Relaxed structures: GaAl3O6

In GaAl3O6, one Ga atom in 4 was replaced by Ge, Cd or Pb. All runs used one cell of 40 atoms, in which the atoms and the lattice relaxed.

Ge substituting for Ga in GaAl3O6 (R3), 1 in 4, spin-polarized, relaxed in PBE (VASP):
{"group": "R3", "cell": {"a": 9.785, "c": 13.28}, "sites": [["Al", "3a", 0, 0, 0.3488], ["Al", "3a", 0, 0, 0.6486], ["Al", "3a", 0, 0, 0.8542], ["Al", "9b", 0.0023, 0.5016, 0.348], ["Al", "9b", 0.1661, 0.3338, 0.9812], ["Al", "9b", 0.1674, 0.8318, 0.1871], ["Ga", "9b", 0.1661, 0.3333, 0.4738], ["Ge", "3a", 0, 0, 0.1375], ["O", "9b", 0.003, 0.3459, 0.252], ["O", "9b", 0.004, 0.8434, 0.2552], ["O", "9b", 0.0074, 0.1526, 0.7499], ["O", "9b", 0.0089, 0.6542, 0.7508], ["O", "9b", 0.0102, 0.832, 0.5867], ["O", "9b", 0.0134, 0.1965, 0.0817], ["O", "9b", 0.1691, 0.6786, 0.5871], ["O", "9b", 0.176, 0.4888, 0.0834]]}

Cd substituting for Ga in GaAl3O6 (R3), 1 in 4, spin-polarized, relaxed in PBE (VASP):
{"group": "R3", "cell": {"a": 9.827, "c": 13.33}, "sites": [["Al", "3a", 0, 0, 0.3472], ["Al", "3a", 0, 0, 0.6487], ["Al", "3a", 0, 0, 0.8544], ["Al", "9b", 0.0043, 0.5019, 0.3479], ["Al", "9b", 0.1654, 0.3339, 0.9806], ["Al", "9b", 0.1674, 0.8307, 0.1869], ["Cd", "3a", 0, 0, 0.1317], ["Ga", "9b", 0.0005, 0.4991, 0.1404], ["O", "9b", 0.0044, 0.3464, 0.2505], ["O", "9b", 0.0057, 0.8406, 0.2583], ["O", "9b", 0.0059, 0.1509, 0.75], ["O", "9b", 0.0099, 0.6554, 0.752], ["O", "9b", 0.011, 0.8327, 0.5871], ["O", "9b", 0.0153, 0.2099, 0.0797], ["O", "9b", 0.1701, 0.6789, 0.5885], ["O", "9b", 0.1747, 0.0193, 0.4173]]}

Pb substituting for Ga in GaAl3O6 (R3), 1 in 4, spin-polarized, relaxed in PBE (VASP):
{"group": "R3", "cell": {"a": 9.883, "c": 13.333}, "sites": [["Al", "3a", 0, 0, 0.3476], ["Al", "3a", 0, 0, 0.6498], ["Al", "3a", 0, 0, 0.8552], ["Al", "9b", 0.0072, 0.5038, 0.3473], ["Al", "9b", 0.1665, 0.3375, 0.9805], ["Al", "9b", 0.1692, 0.8287, 0.1878], ["Ga", "9b", 0.0014, 0.4987, 0.1391], ["O", "9b", 0.0051, 0.1495, 0.7507], ["O", "9b", 0.0057, 0.3488, 0.2505], ["O", "9b", 0.0066, 0.8416, 0.2573], ["O", "9b", 0.0098, 0.655, 0.7527], ["O", "9b", 0.0111, 0.8336, 0.5879], ["O", "9b", 0.0144, 0.2185, 0.0804], ["O", "9b", 0.1699, 0.6775, 0.5907], ["O", "9b", 0.1723, 0.0188, 0.417], ["Pb", "3a", 0, 0, 0.1214]]}
